Relaxed structures: GaAl3N4

Biaxial strain was applied to GaAl3N4 in the (001) plane. Positive strain is tensile. The atoms and the rest of the lattice relaxed, so that the only stress is the imposed one.

GaAl3N4 (P-43m), -1% biaxial strain in the (001) plane, relaxed in PBEsol (VASP):
{"group": "P-42m", "cell": {"a": 4.363, "c": 4.454}, "sites": [["Al", "1d", 0.5, 0.5, 0], ["Al", "2f", 0, 0.5, 0.5], ["Ga", "1a", 0, 0, 0], ["N", "4n", 0.2553, 0.2553, 0.2551]]}

GaAl3N4 (P-43m), -2% biaxial strain in the (001) plane, relaxed in PBEsol (VASP):
{"group": "P-42m", "cell": {"a": 4.319, "c": 4.499}, "sites": [["Al", "1d", 0.5, 0.5, 0], ["Al", "2f", 0, 0.5, 0.5], ["Ga", "1a", 0, 0, 0], ["N", "4n", 0.2554, 0.2554, 0.255]]}

GaAl3N4 (P-43m), -3% biaxial strain in the (001) plane, relaxed in PBEsol (VASP):
{"group": "P-42m", "cell": {"a": 4.275, "c": 4.543}, "sites": [["Al", "1d", 0.5, 0.5, 0], ["Al", "2f", 0, 0.5, 0.5], ["Ga", "1a", 0, 0, 0], ["N", "4n", 0.2555, 0.2555, 0.2548]]}

GaAl3N4 (P-43m), -3% biaxial strain in the (001) plane, other dimensions held, relaxed in PBEsol (VASP):
{"group": "P-42m", "cell": {"a": 4.275, "c": 4.407}, "sites": [["Al", "1d", 0.5, 0.5, 0], ["Al", "2f", 0, 0.5, 0.5], ["Ga", "1a", 0, 0, 0], ["N", "4n", 0.2554, 0.2554, 0.2551]]}
